Monoclinic SnGe4Si from first principles

The starting structure is that of Ge (Fd-3m), with 1/6 of the Ge replaced by Sn and 1/6 of the Ge replaced by Si in one ordered arrangement.

Method
r2SCAN: meta-GGA DFT (VASP), gave the structure
HSE06: hybrid DFT (VASP), at the r2SCAN geometry
PBEsol: plane-wave DFT (GPAW), relaxed for itself
SevenNet-l3i5: machine-learned potential, relaxed for itself

Computing times, on virtual CPUs of a shared Intel Xeon server
Method | k-points | One run
r2SCAN (VASP) | 9×7×9 | not given
r2SCAN (GPAW) | 9×7×9 | 7.1 min on 8 CPUs
PBEsol (GPAW) | 9×7×9 | 2.8 min on 6 CPUs
r2SCAN+rVV10 (VASP) | 9×7×9 | not given
TASK (VASP) | 9×7×9 | not given
HSE06 (VASP) | 5×4×5 | not given
SevenNet-l3i5 | n/a | under 1 s on 1 CPU
One run is the wall time to compute the 6-atom cell from scratch, at fixed geometry with those k-points, plus any analysis of its bands, orbitals and charges, which differs between methods.

Structure
The crystal is monoclinic (Cm). Its primitive cell in extended XYZ format, in Å:
6
Lattice="0 4.0799 0 -2.4635 0 5.2399 4.3113 -2.0399 5.24" pbc="T T T"
Si 1.784 2.04 10.371
Ge 1.906 2.04 5.677
Ge 1.359 0 6.971
Ge 0.551 2.04 3.625
Ge 2.424 0 9.192
Sn 1.214 0 2.153

Properties
Property | Method and value
Band gap (eV) | r2SCAN gives 0.34, HSE06 gives 0.70, PBEsol gives 0.00
Formation energy (eV/atom) | r2SCAN gives 0.048, PBEsol gives 0.042, SevenNet-l3i5 gives 0.027
Volume per atom (Å³) | r2SCAN gives 24.14, PBEsol gives 24.15, SevenNet-l3i5 gives 24.81
Bulk modulus (GPa) | SevenNet-l3i5 gives 65
Harmonic-mean hole mass (m_e) | r2SCAN gives 0.06

In r2SCAN the valence edge is mainly Ge p and Sn p.

Stability
At 0 K, SevenNet-l3i5 finds no imaginary vibration in a supercell of 24 atoms. In r2SCAN it is unstable against its elements.